Tetragonal Ti2Ni4AlGa from first principles

This crystal was derived from Ti2Ni4InGa (P4/mmm; itself made from Ni2MnGa by substitution) by replacing In by Al.

Method
Structure relaxed by r2SCAN in our DFT code. Relaxed separately: the hybrid HSE06 (our DFT code), PBEsol (our DFT code) and the machine-learned potential PET-OMat-S.

Computing times, on virtual CPUs of a shared AMD EPYC server
Method | k-points | One run
r2SCAN (our DFT code) | 9×9×6 | 40 s on 1 CPU
PBEsol (our DFT code) | 9×9×6 | 37 s on 1 CPU
r2SCAN (our DFT code, second run) | 9×9×6 | 26 s on 1 CPU
MS1 (VASP) | 9×9×6 | not given
HSEsol (our DFT code) | 7×7×5 | 40 s on 4 CPUs
HSE06 (our DFT code) | 7×7×5 | 46 s on 4 CPUs
PET-OMat-S | n/a | under 1 s on 1 CPU
One run is the wall time to compute the 8-atom cell from scratch, at fixed geometry with those k-points, plus any analysis of its bands, orbitals and charges, which differs between methods.

The properties listed below are for a state with no moment on Ni. HSE06 tends to make a metal's bands too wide and its moments too large, so a GGA is often nearer to measurement. The density of states is a broadened average over interpolated bands, and can be 20% or more from the value at the Fermi level itself. A review of the runs doubts the density of states from HSE06 (our DFT code) and HSEsol (our DFT code), as the k-mesh, or the interpolation on it, may be too coarse.

Structure
The crystal is tetragonal, P4/mmm (No. 123), with a = 4.066 Å, c = 6.109 Å. Its sites are Ti 1a (0, 0, 0), 1b (0, 0, 1/2); Ni 4i (0, 1/2, 0.247); Ga 1d (1/2, 1/2, 1/2); Al 1c (1/2, 1/2, 0).

Stability
At 0 K, r2SCAN finds no imaginary vibration at the zone centre, though PET-OMat-S finds it unstable, with imaginary vibration in a supercell of 64 atoms (down to 32i cm⁻¹).

Properties
Property | r2SCAN | HSE06 | PBEsol | PET-OMat-S
Formation energy (eV/atom) | −0.451 | −0.453 | −0.471 | −0.447
Volume per atom (Å³) | 12.62 | 12.57 | 12.48 | 12.90
Bulk modulus (GPa) | n/a | n/a | 175 | 158
Density of states at E_F (states/eV per atom) | 0.86 | 0.56 | 0.91 | n/a
Shear modulus (GPa) | n/a | n/a | 52 | 45
Debye temperature from elasticity (K) | n/a | n/a | 389 | 365
Highest phonon at Γ (cm⁻¹) | 346 | 319 | 342 | 325

It has no band gap in r2SCAN, and the states at the Fermi level are mainly Ni d and Ti d. It has none in HSEsol or HSE06 either.